Orthorhombic BaSrRu2O6 from first principles

The starting structure is that of SrRuO3 (Imma), with 1/2 of the Sr replaced by Ba in one ordered arrangement.

Method
Our DFT code relaxed the cell in PBE, with our DFT code's soft PAW datasets, plane waves to 420 eV, Gaussian smearing of 0.1 eV. That geometry also served for LAK (VASP). A copy was also relaxed with the machine-learned potential SevenNet-0.

Computing times, on virtual CPUs of a shared Intel Xeon (Granite Rapids) server
Method | k-points | One run
PBE (our DFT code) | 7×7×7 | 3.7 min on 1 CPU
LAK (VASP) | 7×7×7 | not given
HSEsol (our DFT code) | 4×4×4 | 6.4 min on 2 CPUs
SevenNet-0 | n/a | under 1 s on 1 CPU
One run is the wall time to compute the 10-atom cell from scratch, at fixed geometry with those k-points, plus any analysis of its bands, orbitals and charges, which differs between methods.

The density of states is a broadened average over interpolated bands, and can be 20% or more from the value at the Fermi level itself. The spins were started parallel, and another order may lie lower.

Properties
Formation energy (eV/atom): PBE gives −1.754, SevenNet-0 gives −1.767
Spin moment per atom (μB): PBE gives 0.38, LAK gives 0.40
Volume per atom (Å³): PBE gives 12.82, SevenNet-0 gives 13.05
Bulk modulus (GPa): SevenNet-0 gives 143
Density of states at E_F (states/eV per atom): PBE gives 0.40, LAK gives 0.28

It has no band gap in PBE, and the states at the Fermi level are mainly Ru d and O p.

Stability
At 0 K, SevenNet-0 finds it unstable, with imaginary vibration in a supercell of 80 atoms (down to 42i cm⁻¹).

Structure
data_BaSrRu2O6
_symmetry_space_group_name_H-M 'Imm2'
_symmetry_Int_Tables_number 44
_cell_length_a 5.646
_cell_length_b 7.979
_cell_length_c 5.691
_cell_angle_alpha 90
_cell_angle_beta 90
_cell_angle_gamma 90
loop_
_atom_site_label
_atom_site_fract_x
_atom_site_fract_y
_atom_site_fract_z
O1 0.2572 0.2763 0.2574
O2 0 0 0.4411
O3 0.5 0 0.0376
Sr1 0 0 0.9943
Ru1 0 0.2499 0.4989
Ba1 0.5 0 0.4996